Ru2PdNiSi8 (P2/m)

Ru2PdNiSi8 was modelled from Ru2CoNiSi8 (P2/m; itself made from CoSi2 by substitution) by replacing Co by Pd.

How was it computed?
Structure relaxed by r2SCAN in the program VASP. Relaxed separately: PBEsol (VASP).

Computing times, on virtual CPUs of a shared Intel Xeon server
Method | k-points | One run
r2SCAN (VASP) | 5×8×5 | 3 min on 8 CPUs
PBEsol (VASP) | 5×8×5 | 3.3 min on 2 CPUs
SCAN (VASP) | 5×8×5 | 9.3 min on 4 CPUs
One run is the wall time to compute the 12-atom cell from scratch, at fixed geometry with those k-points, plus any analysis of its bands, orbitals and charges, which differs between methods.

A machine-learned potential finds that this structure, once disturbed, distorts and gains at least 13 meV per atom. The properties listed below are for a state with no moment on Ni. The density of states is a broadened average over interpolated bands, and can be 20% or more from the value at the Fermi level itself.

Where are the atoms?
The crystal is monoclinic (P2/m). Its primitive cell in JSON:
{"lattice_angstrom": [[6.936, 0.0, -0.1125], [0.0, 3.8736, 0.0], [-2.432, 0.0, 6.5814]], "species": ["Si", "Si", "Si", "Si", "Si", "Si", "Si", "Si", "Pd", "Ni", "Ru", "Ru"], "fractional": [[0.3854, 0.5, 0.6327], [0.1223, 0.5, 0.8854], [0.3661, 0.0, 0.1257], [0.1268, 0.0, 0.3547], [0.8732, 0.0, 0.6453], [0.6339, 0.0, 0.8743], [0.8777, 0.5, 0.1146], [0.6146, 0.5, 0.3673], [0.0, 0.5, 0.5], [0.0, 0.0, 0.0], [0.5, 0.5, 0.0], [0.5, 0.0, 0.5]]}

What is known of its stability?
At 0 K, the machine-learned potential PET-OMat-S finds it unstable, with imaginary vibration in a supercell of 48 atoms (down to 78i cm⁻¹).

What does the calculation predict?
Property | r2SCAN | PBEsol
Formation energy (eV/atom) | −0.292 | −0.383
Volume per atom (Å³) | 14.65 | 14.59
Density of states within 0.4 eV of E_F (states/eV per atom) | 0.34 | 0.36

It has no band gap in r2SCAN, and the states at the Fermi level are mainly Ru d and Si p.